Relaxed structures: In2GaPAs2

One point defect at a time was put into In2GaPAs2: P vacancy; P-on-Ga antisite; Ga-on-As antisite (next to 3 Ga and 1 In). The perfect cell has 24 atoms. Its lattice was held, and the atoms relaxed.

A neutral P vacancy in In2GaPAs2 (P3m1), 24-atom cell, spin-polarized, relaxed in PBE (VASP):
{"group": "P3m1", "cell": {"a": 8.437, "c": 10.353}, "sites": [["As", "1a", 0, 0, 0.3196], ["As", "1c", "2/3", "1/3", 0.6692], ["As", "3d", 0.1681, 0.3362, 0.6735], ["As", "3d", 0.5025, 0.0049, 0.3132], ["Ga", "1b", "1/3", "2/3", 0.2639], ["Ga", "3d", 0.3285, 0.1642, 0.2373], ["In", "1a", 0, 0, 0.5819], ["In", "1c", "2/3", "1/3", 0.9309], ["In", "3d", 0.0013, 0.5006, 0.5747], ["In", "3d", 0.1794, 0.3588, 0.9347], ["P", "3d", 0.3301, 0.165, 0.0075]]}

A neutral P-on-Ga antisite in In2GaPAs2 (P3m1), 24-atom cell, relaxed in PBE (VASP):
{"group": "P3m1", "cell": {"a": 8.437, "c": 10.353}, "sites": [["As", "1b", "1/3", "2/3", 0.6663], ["As", "1c", "2/3", "1/3", 0.3204], ["As", "3d", 0.1687, 0.3373, 0.3128], ["As", "3d", 0.3299, 0.165, 0.6737], ["Ga", "3d", 0.5013, 0.0026, 0.2408], ["In", "1b", "1/3", "2/3", 0.9243], ["In", "1c", "2/3", "1/3", 0.5812], ["In", "3d", 0.1658, 0.3316, 0.5734], ["In", "3d", 0.3339, 0.1669, 0.9325], ["P", "1a", 0, 0, 0.0289], ["P", "1a", 0, 0, 0.2468], ["P", "3d", 0.0017, 0.5008, 0.0108]]}

A neutral Ga-on-As antisite (next to 3 Ga and 1 In) in In2GaPAs2 (P3m1), 24-atom cell, relaxed in PBE (VASP):
{"group": "P3m1", "cell": {"a": 8.437, "c": 10.353}, "sites": [["As", "1c", "2/3", "1/3", 0.6658], ["As", "3d", 0.0011, 0.5006, 0.3196], ["As", "3d", 0.1659, 0.3318, 0.6748], ["Ga", "1a", 0, 0, 0.3209], ["Ga", "1b", "1/3", "2/3", 0.2444], ["Ga", "3d", 0.3371, 0.1686, 0.2392], ["In", "1a", 0, 0, 0.5737], ["In", "1c", "2/3", "1/3", 0.9209], ["In", "3d", 0.0035, 0.5017, 0.578], ["In", "3d", 0.1675, 0.3351, 0.9309], ["P", "1b", "1/3", "2/3", 0.0156], ["P", "3d", 0.3365, 0.1683, 0.0103]]}
